Relaxed structures: SrPdNiGa5

Films of SrPdNiGa5 were cut with (010) or (100) faces. Each has the bulk's composition, and bare surfaces. Indices refer to the conventional cell of the ordered crystal (Imm2). The in-plane lattice was held at the bulk's, and all atoms relaxed.

The (010) surface of SrPdNiGa5 (Imm2), 10.7 Å film, relaxed in r2SCAN:
24
Lattice="4.0558 0 0 0 9.9448 0 0 0 22.9941" pbc="T T F"
Ga 2.028 1.475 6.672
Ga 2.028 8.081 6.767
Ga 0 9.811 7.068
Pd 0 2.235 7.932
Ni 0 7.681 7.94
Sr 2.028 4.939 8
Ga 2.028 8.627 9.304
Ga 2.028 1.464 9.434
Ga 0 6.607 10.033
Ga 0 3.354 10.172
Sr 0 0.042 11.497
Ni 2.028 2.686 11.497
Ga 2.028 4.943 11.497
Pd 2.028 7.334 11.497
Ga 0 3.354 12.822
Ga 0 6.607 12.961
Ga 2.028 1.464 13.56
Ga 2.028 8.627 13.69
Sr 2.028 4.939 14.994
Pd 0 2.235 15.062
Ni 0 7.681 15.054
Ga 0 9.811 15.926
Ga 2.028 8.081 16.227
Ga 2.028 1.475 16.322

The (010) surface of SrPdNiGa5 (Imm2), 10.7 Å film, relaxed in PBEsol:
24
Lattice="4.0182 0 0 0 9.874 0 0 0 22.9941" pbc="T T F"
Ga 2.009 1.503 6.647
Ga 2.009 7.989 6.741
Ga 0 9.75 7.205
Pd 0 2.262 7.935
Ni 0 7.579 7.948
Sr 2.009 4.908 8.019
Ga 2.009 8.559 9.296
Ga 2.009 1.449 9.422
Ga 0 6.516 10.047
Ga 0 3.365 10.172
Sr 0 0.053 11.497
Ni 2.009 2.646 11.497
Ga 2.009 4.91 11.497
Pd 2.009 7.306 11.497
Ga 0 3.365 12.822
Ga 0 6.516 12.947
Ga 2.009 1.449 13.572
Ga 2.009 8.559 13.698
Sr 2.009 4.908 14.975
Ni 0 7.579 15.046
Pd 0 2.262 15.059
Ga 0 9.75 15.789
Ga 2.009 1.503 16.347
Ga 2.009 7.989 16.253

The (100) surface of SrPdNiGa5 (Imm2), 10.0 Å film, relaxed in r2SCAN:
40
Lattice="7.1372 0 0 0 9.9448 0 0 0 21.0362" pbc="T T F"
Ga 0 4.811 6.177
Sr 3.569 4.95 6.442
Ga 2.236 1.666 6.496
Ga 4.901 1.666 6.496
Pd 0 7.192 6.478
Ga 2.28 8.254 6.48
Ga 4.857 8.254 6.48
Ni 0 2.603 6.653
Ga 3.569 9.887 8.249
Sr 0 9.899 8.33
Ga 1.33 3.459 8.503
Ga 5.807 3.459 8.503
Ga 1.441 6.465 8.468
Ga 5.696 6.465 8.468
Ni 3.569 7.608 8.711
Pd 3.569 2.34 8.827
Ga 1.981 1.323 10.518
Ga 5.156 1.323 10.518
Ni 0 2.628 10.518
Ga 0 4.908 10.518
Sr 3.569 5.031 10.518
Pd 0 7.308 10.518
Ga 2.197 8.524 10.518
Ga 4.94 8.524 10.518
Pd 3.569 2.34 12.209
Ni 3.569 7.608 12.325
Ga 1.33 3.459 12.533
Ga 5.807 3.459 12.533
Ga 1.441 6.465 12.568
Ga 5.696 6.465 12.568
Sr 0 9.899 12.706
Ga 3.569 9.887 12.787
Ni 0 2.603 14.384
Ga 2.236 1.666 14.54
Ga 4.901 1.666 14.54
Sr 3.569 4.95 14.595
Pd 0 7.192 14.558
Ga 2.28 8.254 14.556
Ga 4.857 8.254 14.556
Ga 0 4.811 14.859

The (100) surface of SrPdNiGa5 (Imm2), 10.0 Å film, relaxed in PBEsol:
40
Lattice="7.1212 0 0 0 9.874 0 0 0 21.0362" pbc="T T F"
Ga 0 4.787 6.277
Ga 2.214 1.586 6.541
Ga 4.908 1.586 6.541
Sr 3.561 4.916 6.515
Pd 0 7.18 6.513
Ga 2.253 8.29 6.506
Ga 4.868 8.29 6.506
Ni 0 2.56 6.709
Sr 0 9.823 8.394
Ga 3.561 9.815 8.38
Ga 1.335 3.45 8.53
Ga 5.786 3.45 8.53
Ga 1.434 6.403 8.478
Ga 5.687 6.403 8.478
Ni 3.561 7.522 8.667
Pd 3.561 2.352 8.823
Ga 1.998 1.298 10.518
Ga 5.123 1.298 10.518
Ni 0 2.579 10.518
Ga 0 4.864 10.518
Sr 3.561 5.017 10.518
Pd 0 7.258 10.518
Ga 2.206 8.415 10.518
Ga 4.915 8.415 10.518
Pd 3.561 2.352 12.213
Ni 3.561 7.522 12.369
Ga 1.335 3.45 12.506
Ga 5.786 3.45 12.506
Ga 1.434 6.403 12.559
Ga 5.687 6.403 12.559
Sr 0 9.823 12.642
Ga 3.561 9.815 12.656
Ni 0 2.56 14.328
Ga 2.214 1.586 14.495
Ga 4.908 1.586 14.495
Sr 3.561 4.916 14.521
Pd 0 7.18 14.523
Ga 2.253 8.29 14.53
Ga 4.868 8.29 14.53
Ga 0 4.787 14.759
